Relaxed structures: Mg2Zr2Mn

A uniaxial stress strained Mg2Zr2Mn along [110]. Positive strain is tensile. Indices refer to the conventional cell of the ordered crystal (I4/mmm). The atoms and the rest of the lattice relaxed, so that the only stress is the imposed one.

Mg2Zr2Mn (I4/mmm), relaxed in r2SCAN (VASP):
{"group": "I4/mmm", "cell": {"a": 3.116, "c": 20.987}, "sites": [["Mg", "4e", 0, 0, 0.1947], ["Mn", "2a", 0, 0, 0], ["Zr", "4e", 0, 0, 0.4254]]}

Mg2Zr2Mn (I4/mmm), relaxed in PBEsol (VASP):
{"group": "I4/mmm", "cell": {"a": 3.076, "c": 21.048}, "sites": [["Mg", "4e", 0, 0, 0.1935], ["Mn", "2a", 0, 0, 0], ["Zr", "4e", 0, 0, 0.4259]]}

Mg2Zr2Mn (I4/mmm), -1% uniaxial strain along [110], relaxed in r2SCAN (VASP):
{"group": "Fmmm", "cell": {"a": 4.367, "b": 4.486, "c": 20.676}, "sites": [["Mg", "8i", 0, 0, 0.1953], ["Mn", "4a", 0, 0, 0], ["Zr", "8i", 0, 0, 0.4245]]}

Mg2Zr2Mn (I4/mmm), -1% uniaxial strain along [110], relaxed in PBEsol (VASP):
{"group": "Fmmm", "cell": {"a": 4.307, "b": 4.388, "c": 21.075}, "sites": [["Mg", "8i", 0, 0, 0.1935], ["Mn", "4a", 0, 0, 0], ["Zr", "8i", 0, 0, 0.426]]}

Mg2Zr2Mn (I4/mmm), -2% uniaxial strain along [110], relaxed in r2SCAN (VASP):
{"group": "Fmmm", "cell": {"a": 4.323, "b": 4.514, "c": 20.775}, "sites": [["Mg", "8i", 0, 0, 0.1951], ["Mn", "4a", 0, 0, 0], ["Zr", "8i", 0, 0, 0.4247]]}

Mg2Zr2Mn (I4/mmm), -2% uniaxial strain along [110], relaxed in PBEsol (VASP):
{"group": "Fmmm", "cell": {"a": 4.263, "b": 4.431, "c": 21.059}, "sites": [["Mg", "8i", 0, 0, 0.1936], ["Mn", "4a", 0, 0, 0], ["Zr", "8i", 0, 0, 0.4259]]}

Mg2Zr2Mn (I4/mmm), -3% uniaxial strain along [110], relaxed in r2SCAN (VASP) (doubtful: two programs disagree under PBEsol):
{"group": "Fmmm", "cell": {"a": 4.279, "b": 4.541, "c": 20.88}, "sites": [["Mg", "8i", 0, 0, 0.195], ["Mn", "4a", 0, 0, 0], ["Zr", "8i", 0, 0, 0.425]]}

Mg2Zr2Mn (I4/mmm), -3% uniaxial strain along [110], relaxed in PBEsol (VASP) (doubtful: two programs disagree under PBEsol):
{"group": "Fmmm", "cell": {"a": 4.22, "b": 4.479, "c": 21.014}, "sites": [["Mg", "8i", 0, 0, 0.1938], ["Mn", "4a", 0, 0, 0], ["Zr", "8i", 0, 0, 0.4257]]}

Mg2Zr2Mn (I4/mmm), -3% uniaxial strain along [110], other dimensions held, relaxed in r2SCAN (VASP):
{"group": "Fmmm", "cell": {"a": 4.279, "b": 4.412, "c": 20.916}, "sites": [["Mg", "8i", 0, 0, 0.1952], ["Mn", "4a", 0, 0, 0], ["Zr", "8i", 0, 0, 0.4248]]}

Mg2Zr2Mn (I4/mmm), -3% uniaxial strain along [110], other dimensions held, relaxed in PBEsol (VASP):
{"group": "Fmmm", "cell": {"a": 4.22, "b": 4.35, "c": 21.053}, "sites": [["Mg", "8i", 0, 0, 0.194], ["Mn", "4a", 0, 0, 0], ["Zr", "8i", 0, 0, 0.4254]]}
